LaMnP (P63/mmc)

The starting structure is that of CaAlSi (P63/mmc), with Al replaced by Mn, Ca replaced by La, and Si replaced by P.

VASP relaxed the atoms and the lattice in PBE, with PBE PAW potentials (P, Mn_pv, La), a 520 eV cutoff, Gaussian smearing of 0.1 eV and 7×7×1 k-points along the computed cell's own vectors. The spins are collinear and spin–orbit coupling is left out, so no moment has an orbital part. An atom's moment is the part within a sphere round it, so the atoms' moments needn't add up to the cell's. In a test, such moments on V to Ni lay typically 0.2 to 0.4 μB from measured ordered moments. In a test, a search of spin orders like the one below ended with antiparallel spins for three in four known antiferromagnets, and with parallel ones for seven in eight ferromagnets.

Computing times, on virtual CPUs of a shared server
Method | k-points | Work | Runs | Total CPU time
PBE (VASP) | 7×7×1 | 1 cell of 18 atoms, relaxed | 4 | 2 h
A total includes any relaxation, mostly from another method's geometry, and further runs for band edges, spin states, other properties or references, whose cells and meshes can differ.

The PBE formation energy is against the pure elements, each relaxed by the same method, and has no fitted corrections. In a test on known compounds, such values lay typically 0.05 eV per atom from measured enthalpies, and over 0.18 in one case of ten. It doesn't show whether the crystal is stable against other compounds.

The crystal is hexagonal (P63/mmc). Its 18-atom cell in extended XYZ format, in Å:
18
Lattice="4.1434 0 0 -2.0717 3.5883 0 0 0 25.1095" pbc="T T T"
P 2.072 1.196 2.061
P 2.072 1.196 10.493
P 2.072 1.196 6.277
P 0 2.392 18.832
P 0 2.392 14.616
P 0 2.392 23.048
Mn 2.072 1.196 22.993
Mn 2.072 1.196 18.832
Mn 2.072 1.196 14.672
Mn 0 2.392 10.438
Mn 0 2.392 6.277
Mn 0 2.392 2.117
La 0 0 20.893
La 0 0 8.339
La 0 0 16.771
La 0 0 12.555
La 0 0 4.216
La 0 0 0

Spin moments in μB, in the same order of atoms:
PBE: −0.01 −0.01 0.00 0.00 −0.01 −0.01 3.04 2.91 3.04 3.04 2.91 3.04 −0.06 −0.06 −0.06 −0.15 −0.06 −0.15

Property | Method and value
Net spin moment of the 18-atom cell | PBE gives 17.82 μB
Formation energy | PBE gives −0.759 eV/atom
Volume | PBE gives 20.74 Å³ per atom

In PBE the state given has parallel spins, and no gap or one of under 0.1 eV. Its spins started with sizes of 4 μB on Mn. The crystal was first relaxed from a start with parallel spins, and two other patterns of signs were then tried at that geometry. The first state is the one given. The nearest other had antiparallel spins that cancel, and lay 10 meV per atom of Mn above it. An order that wasn't tried may lie lower. The relaxation kept the symmetry of the atoms and their starting spins. Any distortions of under 0.02 Å were then averaged out.